Relaxed structures: Sr3Pd2Ge4

The outermost plane of Pd on both faces of a (110) film of Sr3Pd2Ge4 was replaced by Ni, Cu or Pt. The film has 18 atoms in its cell. They relaxed, at the in-plane lattice that an earlier step gave it.

A (110) film of Sr3Pd2Ge4, about 8 Å thick (on the ordered crystal's own axes), relaxed in PBEsol:
18
Lattice="8.836 0.0002 0 -0.8453 6.2602 0 0 0 19.9555" pbc="T T F"
Pd 2.086 0.659 6.79
Sr 5.444 1.35 6.83
Ge -0.022 1.886 6.857
Ge 4.701 4.5 7.835
Sr 8.034 4.968 7.988
Ge 2.517 5.5 8.253
Ge 7.799 1.748 9.046
Sr 2.352 2.348 9.224
Pd 5.714 3.041 9.491
Pd 1.431 5.389 10.464
Sr 4.793 6.081 10.731
Ge 0.192 0.421 10.909
Ge 4.628 2.929 11.703
Sr 7.947 3.461 11.968
Ge 2.444 3.93 12.121
Ge 8.012 0.284 13.099
Sr 2.546 0.819 13.125
Pd 5.905 1.51 13.166

A (110) film of Sr3Pd2Ge4, about 8 Å thick (on the ordered crystal's own axes), relaxed in r2SCAN:
18
Lattice="8.836 0.0002 0 -0.8453 6.2602 0 0 0 19.9555" pbc="T T F"
Pd 2.076 0.651 6.744
Sr 5.445 1.351 6.764
Ge -0.051 1.87 6.843
Ge 4.663 4.475 7.806
Sr 8.015 4.96 7.946
Ge 2.521 5.515 8.231
Ge 7.808 1.764 9.039
Sr 2.35 2.353 9.221
Pd 5.701 3.04 9.488
Pd 1.445 5.389 10.467
Sr 4.795 6.076 10.735
Ge 0.182 0.406 10.916
Ge 4.625 2.915 11.725
Sr 7.966 3.47 12.01
Ge 2.482 3.955 12.149
Ge 8.041 0.299 13.112
Sr 2.546 0.818 13.192
Pd 5.914 1.518 13.211

A (110) film of Sr3Pd2Ge4, about 8 Å thick (on the ordered crystal's own axes), with Ni for the outermost Pd, relaxed in PBEsol:
18
Lattice="8.836 0.0002 0 -0.8453 6.2602 0 0 0 19.3739" pbc="T T F"
Ni 2.06 0.625 6.648
Sr 5.488 1.34 6.564
Ge 0.092 1.798 6.602
Ge 4.671 4.478 7.535
Sr 8.041 4.94 7.709
Ge 2.506 5.56 7.953
Ge 7.821 1.754 8.762
Sr 2.366 2.37 8.945
Pd 5.72 3.034 9.189
Pd 1.425 5.395 10.185
Sr 4.779 6.06 10.429
Ge 0.169 0.416 10.612
Ge 4.639 2.869 11.421
Sr 7.94 3.49 11.665
Ge 2.475 3.951 11.839
Ni 5.93 1.544 12.726
Ge 7.899 0.371 12.772
Sr 2.503 0.829 12.81

A (110) film of Sr3Pd2Ge4, about 8 Å thick (on the ordered crystal's own axes), with Ni for the outermost Pd, relaxed in r2SCAN:
18
Lattice="8.836 0.0002 0 -0.8453 6.2602 0 0 0 19.3739" pbc="T T F"
Sr 5.502 1.343 6.499
Ni 2.047 0.619 6.608
Ge 0.071 1.785 6.585
Ge 4.636 4.456 7.5
Sr 8.019 4.923 7.671
Ge 2.506 5.575 7.92
Ge 7.834 1.763 8.76
Sr 2.365 2.379 8.947
Pd 5.705 3.032 9.184
Pd 1.44 5.398 10.19
Sr 4.78 6.05 10.427
Ge 0.157 0.407 10.614
Ge 4.639 2.855 11.454
Sr 7.962 3.506 11.703
Ge 2.51 3.973 11.874
Ge 7.92 0.384 12.789
Ni 5.943 1.55 12.766
Sr 2.489 0.826 12.875

A (110) film of Sr3Pd2Ge4, about 8 Å thick (on the ordered crystal's own axes), with Cu for the outermost Pd, relaxed in PBEsol:
18
Lattice="8.836 0.0002 0 -0.8453 6.2602 0 0 0 19.3739" pbc="T T F"
Ge -0.029 1.826 6.52
Cu 1.992 0.611 6.632
Sr 5.584 1.275 6.57
Ge 4.709 4.417 7.56
Sr 7.971 4.856 7.704
Ge 2.521 5.445 7.9
Ge 7.846 1.69 8.773
Sr 2.36 2.383 8.96
Pd 5.73 2.981 9.255
Pd 1.415 5.448 10.119
Sr 4.785 6.046 10.414
Ge 0.145 0.479 10.601
Ge 4.624 2.984 11.474
Sr 8.01 3.574 11.67
Ge 2.437 4.012 11.814
Cu 5.998 1.559 12.742
Sr 2.407 0.894 12.804
Ge 8.019 0.343 12.854

A (110) film of Sr3Pd2Ge4, about 8 Å thick (on the ordered crystal's own axes), with Cu for the outermost Pd, relaxed in r2SCAN:
18
Lattice="8.836 0.0002 0 -0.8453 6.2602 0 0 0 19.3739" pbc="T T F"
Sr 5.582 1.276 6.504
Ge -0.037 1.8 6.507
Cu 1.998 0.608 6.594
Ge 4.681 4.403 7.527
Sr 7.961 4.842 7.656
Ge 2.522 5.448 7.875
Ge 7.85 1.689 8.769
Sr 2.358 2.385 8.959
Pd 5.714 2.981 9.248
Pd 1.431 5.448 10.126
Sr 4.787 6.044 10.415
Ge 0.141 0.48 10.605
Ge 4.624 2.982 11.499
Sr 8.02 3.588 11.718
Ge 2.464 4.027 11.847
Cu 5.992 1.561 12.779
Ge 8.028 0.369 12.866
Sr 2.408 0.894 12.87

A (110) film of Sr3Pd2Ge4, about 8 Å thick (on the ordered crystal's own axes), with Pt for the outermost Pd, relaxed in PBEsol:
18
Lattice="8.836 0.0002 0 -0.8453 6.2602 0 0 0 19.3739" pbc="T T F"
Sr 5.345 1.342 6.52
Ge 0.001 1.921 6.532
Pt 2.072 0.665 6.592
Ge 4.704 4.485 7.525
Sr 8.032 4.983 7.689
Ge 2.515 5.467 7.984
Ge 7.8 1.749 8.735
Sr 2.334 2.346 8.972
Pd 5.718 3.037 9.179
Pd 1.427 5.392 10.195
Sr 4.811 6.083 10.402
Ge 0.191 0.42 10.639
Ge 4.63 2.963 11.39
Sr 7.949 3.447 11.685
Ge 2.441 3.945 11.849
Ge 7.99 0.248 12.842
Pt 5.919 1.504 12.782
Sr 2.645 0.827 12.854

A (110) film of Sr3Pd2Ge4, about 8 Å thick (on the ordered crystal's own axes), with Pt for the outermost Pd, relaxed in r2SCAN:
18
Lattice="8.836 0.0002 0 -0.8453 6.2602 0 0 0 19.3739" pbc="T T F"
Sr 5.353 1.344 6.448
Ge -0.033 1.9 6.515
Pt 2.054 0.66 6.557
Ge 4.666 4.461 7.496
Sr 8.007 4.969 7.648
Ge 2.516 5.484 7.955
Ge 7.804 1.761 8.73
Sr 2.334 2.354 8.966
Pd 5.7 3.036 9.176
Pd 1.445 5.394 10.198
Sr 4.811 6.076 10.408
Ge 0.186 0.408 10.644
Ge 4.629 2.945 11.419
Sr 7.974 3.46 11.726
Ge 2.479 3.969 11.878
Pt 5.936 1.509 12.817
Ge 8.024 0.269 12.859
Sr 2.638 0.826 12.926
